Crystal record: Hf3MnP4 (P3m1)

This crystal was modelled from Hf3TiP4 (P3m1) by replacing Ti by Mn.

Structure relaxed by r2SCAN in our DFT code. Also run on that structure: PBEsol+SOC (VASP). Relaxed separately: the hybrid HSE06 (our DFT code) and PBEsol (our DFT code).

Computing times, on virtual CPUs of a shared AMD EPYC server
Method | k-points | One run
r2SCAN (our DFT code) | 12×12×3 | 81 s on 1 CPU
PBEsol (our DFT code) | 12×12×3 | 49 s on 1 CPU
PBEsol+SOC (VASP) | 12×12×3 | not given
r2SCAN+rVV10 (our DFT code) | 12×12×3 | 52 s on 1 CPU
HSE06 (our DFT code) | 10×10×3 | 85 s on 6 CPUs
PBEsol+DMFT (w2dynamics) | 12×12×4 | not given
One run is the wall time to compute the 8-atom cell from scratch, at fixed geometry with those k-points, plus any analysis of its bands, orbitals and charges, which differs between methods. DMFT's k-points and times are for primitive cells, which can have fewer atoms, and one run covers its bands and all the iterations of its loop.

The properties listed below are for a state with no moment on Mn. The formation energy's elemental references include antiferromagnetic fcc Mn and orthorhombic P. HSE06 tends to make a metal's bands too wide and its moments too large, so a GGA is often nearer to measurement. The density of states is a broadened average over interpolated bands, and can be 20% or more from the value at the Fermi level itself.

Trigonal, P3m1 (No. 156), with a = 3.622 Å, c = 11.524 Å
P 1a (0, 0, 0.6700), 1b (1/3, 2/3, 0.1277), 1c (2/3, 1/3, 0.3992), 1c (2/3, 1/3, 0.8513)
Mn 1b (1/3, 2/3, 0.7861)
Hf 1a (0, 0, 0.9828), 1a (0, 0, 0.2712), 1b (1/3, 2/3, 0.5302)

At 0 K, r2SCAN finds no imaginary vibration at the zone centre.

Property | Method and value
Formation energy (eV/atom) | r2SCAN gives −1.118, HSE06 gives −0.971, PBEsol gives −1.149
Volume per atom (Å³) | r2SCAN gives 16.36, HSE06 gives 16.31, PBEsol gives 15.91
Bulk modulus (GPa) | PBEsol gives 167
Density of states at E_F (states/eV per atom) | r2SCAN gives 0.35, HSE06 gives 0.24, PBEsol gives 0.41, PBEsol+SOC gives 0.42
Shear modulus (GPa) | PBEsol gives 89
Debye temperature from elasticity (K) | PBEsol gives 407
Highest phonon at Γ (cm⁻¹) | r2SCAN gives 427, PBEsol gives 435

It has no band gap in r2SCAN, and the states at the Fermi level are mainly Mn d and Hf d. It has none in HSE06 either. The machine-learned potential SevenNet-l3i5 disagrees on the shear modulus, giving 65 GPa. TM in the program VASP has no result, as its relaxation didn't settle in 14 steps. Dynamical mean-field theory (PBEsol+DMFT in w2dynamics; U = 6 eV and J = 0.76 eV on Mn d; a static U of 2 eV on P p) describes the paramagnet at 600 K. Such results depend on U and J, and some true Mott insulators stay metals. The paramagnet is a Fermi liquid. It has a mass enhancement of 1.3 and no large unscreened d moment.